Computed properties of AlB5Sb6 (Amm2)

This crystal was derived from AlB5N6 (Amm2; itself made from BN by substitution) by replacing N by Sb.

Method
Our DFT code relaxed the cell in PBE+D3(BJ), with our DFT code's soft PAW datasets, plane waves to 420 eV, Gaussian smearing of 0.1 eV.

Computing times, on virtual CPUs of a shared Intel Xeon (Granite Rapids) server
Method | k-points | One run
PBE+D3(BJ) (our DFT code) | 8×8×3 | 3.9 min on 1 CPU
r2SCAN+D3(BJ) (VASP) | 8×8×3 | not given
HSE06 (our DFT code) | 4×4×2 | 8.9 min on 2 CPUs
One run is the wall time to compute the 12-atom cell from scratch, at fixed geometry with those k-points, plus any analysis of its bands, orbitals and charges, which differs between methods.

The cell's proportions changed by 35% as it relaxed. A machine-learned potential finds that this structure, once disturbed, distorts and gains at least 395 meV per atom.

Structure
Orthorhombic, Amm2 (No. 38), with a = 7.226 Å, b = 3.796 Å, c = 20.120 Å
B 2b (1/2, 0, 0.0071), 2a (0, 0, 0.9996), 2b (1/2, 0, 0.6591), 2a (0, 0, 0.6657), 2a (0, 0, 0.3325)
Sb 2a (0, 0, 0.5553), 2b (1/2, 0, 0.1113), 2a (0, 0, 0.2217), 2b (1/2, 0, 0.7627), 2a (0, 0, 0.8889), 2b (1/2, 0, 0.4594)
Al 2b (1/2, 0, 0.3370)

Al has 3 Sb at 2.42 to 2.46 Å; B has 3 Sb at 2.08 to 2.23 Å.

Properties
Property | PBE+D3(BJ)
Formation energy (eV/atom) | 0.900
Volume per atom (Å³) | 23.00

It has no band gap in PBE+D3(BJ). Local-orbital PBE+D3 in the program CP2K disagrees on the volume per atom, giving 24.86 Å³. The machine-learned potential PET-OMAD-S+D3(BJ) has no result, as it relaxes the crystal to another structure.

Stability
In PBE+D3(BJ) it is unstable against its elements.